Ca3In2Sb4 (Pnnm)

Ca3In2Sb4 was modelled from Ca3In2As4 (Pnnm) by replacing As by Sb.

The geometry is from PBEsol (VASP, 450 eV cutoff) under symmetry constraints. Values from the machine-learned potential SevenNet-0 follow a separate relaxation.

Computing times, on virtual CPUs of a shared server
Method | k-points | One run
PBEsol (VASP) | 3×1×5 | 8.4 min on 1 CPU
SevenNet-0 | n/a | under 1 s on 1 CPU
One run is the wall time to compute the 18-atom cell from scratch, at fixed geometry with those k-points, plus any analysis of its bands, orbitals and charges, which differs between methods.

data_Ca3In2Sb4
_symmetry_space_group_name_H-M 'Pnnm'
_symmetry_Int_Tables_number 58
_cell_length_a 6.777
_cell_length_b 16.837
_cell_length_c 4.721
_cell_angle_alpha 90
_cell_angle_beta 90
_cell_angle_gamma 90
loop_
_atom_site_label
_atom_site_fract_x
_atom_site_fract_y
_atom_site_fract_z
Ca1 0.7097 0.1937 0
Ca2 0 0 0
Sb1 0.265 0.4279 0
Sb2 0.2095 0.1761 0
In1 0.1512 0.5922 0

In has 4 Sb at 2.84 to 2.91 Å.

At 0 K, SevenNet-0 finds no imaginary vibration in a supercell of 72 atoms.

Property | PBEsol | SevenNet-0
Formation energy (eV/atom) | −0.658 | −0.689
Volume per atom (Å³) | 29.93 | 31.35
Bulk modulus (GPa) | n/a | 31

It has no band gap in PBEsol.